Monoclinic MgGaAlS3Se from first principles

MgGaAlS3Se was built from HgGaAlS3Se (P1) by replacing Hg by Mg, then rearranging the Ga and Mg atoms into a pattern of space group Cc.

Method
We optimised the atoms and lattice with plane-wave HSE06 in VASP, keeping the symmetry. For comparison we relaxed it with r2SCAN (VASP) and the machine-learned potential MACE-MPA-0.

Computing times, on virtual CPUs of a shared Intel Xeon server
Method | k-points | One run
HSE06 (VASP) | 3×3×3 | 6.6 min on 16 CPUs
r2SCAN (VASP) | 4×4×4 | 4.2 min on 2 CPUs
SCAN (VASP) | 4×4×4 | 11 min on 1 CPU
r2SCAN0 (VASP) | 3×3×2 | 2.8 min on 16 CPUs
MACE-MPA-0 | n/a | under 1 s on 1 CPU
One run is the wall time to compute the 14-atom cell from scratch, at fixed geometry with those k-points, plus any analysis of its bands, orbitals and charges, which differs between methods. Semilocal runs correct the energies, forces and stresses of HSE06 (VASP) for a coarse k-mesh, and a single run's time leaves them out.

The formation energy's elemental references include the S8 molecule. The HSE06 k-mesh is coarse, which can put its gap about 0.05 eV off.

Properties
Property | HSE06 | r2SCAN | MACE-MPA-0
Band gap (eV) | 2.43 | 1.82 | n/a
Formation energy (eV/atom) | −1.094 | −1.155 | −0.979
Volume per atom (Å³) | 23.05 | 22.92 | 23.63
Bulk modulus (GPa) | n/a | n/a | 37
Harmonic-mean electron mass (m_e) | n/a | 0.250 | n/a

In HSE06 the gap is direct in this ordered cell; the valence edge is mainly S p and Se p; the conduction edge is mainly Ga s and S s. r2SCAN0 typically makes a semiconductor's gap 0.7 eV too wide. The hybrid r2SCAN0 in the program VASP disagrees on the band gap, giving 3.37 eV.

Stability
At 0 K, MACE-MPA-0 finds no imaginary vibration in a supercell of 56 atoms. In HSE06 another ordering, of space group P1, lies 39 meV/atom lower.

Structure
The crystal is monoclinic, Cc (No. 9), with a = 10.561 Å, b = 7.893 Å, c = 7.744 Å, β = 90.9°. Its sites are Al 4a (0.2466, 0.235, 0.752); S 4a (0.3729, 0.241, 0.990), 4a (0.1401, 0.002, 0.246), 4a (0.1243, 0.516, 0.249); Ga 4a (0.4928, 0.001, 0.996); Mg 4a (0.0107, 0.008, 0.494); Se 4a (0.3638, 0.249, 0.490).